Tetragonal Zr2MoSb from first principles

This crystal was modelled from Hf2NbSb (P4/mmm) by replacing Hf by Zr, then replacing Nb by Mo.

How was it computed?
VASP relaxed the cell in r2SCAN, with PBE PAW potentials (Zr_sv, Mo_sv, Sb), a 500 eV cutoff, Gaussian smearing of 0.1 eV. That geometry also served for RPA@r2SCAN (VASP). A copy was also relaxed with PBEsol (Quantum ESPRESSO) and the machine-learned potential PET-OMat-S.

Computing times, on virtual CPUs of a shared Intel Xeon server
Method | k-points | One run
r2SCAN (VASP) | 11×11×7 | not given
PBEsol (Quantum ESPRESSO) | 11×11×7 | 1.7 min on 2 CPUs
RPA@r2SCAN (VASP) | n/a | not given
PET-OMat-S | n/a | under 1 s on 1 CPU
PBEsol+DMFT (w2dynamics) | 14×14×8 | not given
One run is the wall time to compute the 4-atom cell from scratch, at fixed geometry with those k-points, plus any analysis of its bands, orbitals and charges, which differs between methods. The RPA's time for a cell covers about twenty starts of its program, on the primitive cell and several k-meshes, which count as one run. DMFT's k-points and times are for primitive cells, which can have fewer atoms, and one run covers its bands and all the iterations of its loop.

The RPA's numerical error is about 5 meV per atom in a crystal with a clear gap and 15 in one without, or at times three times that, so it doesn't resolve smaller differences. The Fermi velocity is from interpolated bands, which at times puts it 10 to 20% too low. The density of states is a broadened average over interpolated bands, and can be 20% or more from the value at the Fermi level itself.

Where are the atoms?
The crystal is tetragonal (P4/mmm). Its primitive cell in POSCAR format:
Zr2MoSb
1.0
3.6354 0 0
0 3.6354 0
0 0 6.1596
Mo Sb Zr
1 1 2
Direct
0.5 0.5 0
0.5 0.5 0.5
0 0 0.2407
0 0 0.7593

What does the calculation predict?
Property | r2SCAN | PBEsol | RPA@r2SCAN | PET-OMat-S
Formation energy (eV/atom) | −0.396 | −0.369 | −0.410 | −0.326
Volume per atom (Å³) | 20.35 | 19.67 | n/a | 20.45
Bulk modulus (GPa) | n/a | n/a | n/a | 125
Density of states at E_F (states/eV per atom) | 0.62 | 0.67 | n/a | n/a
Mean Fermi velocity (10⁵ m/s) | 4.4 | 4.3 | n/a | n/a

It has no band gap in r2SCAN, and the states at the Fermi level are mainly Zr d and Mo d. Dynamical mean-field theory (PBEsol+DMFT in w2dynamics; U = 3.2 eV and J = 0.53 eV on Mo d; a static U of 2 eV on Sb p) describes the paramagnet at 600 K. Such results depend on U and J, and some true Mott insulators stay metals. The paramagnet is a Fermi liquid. It has a mass enhancement of 1.0 and no large unscreened d moment.

What is known of its stability?
At 0 K, PET-OMat-S finds no imaginary vibration in a supercell of 32 atoms.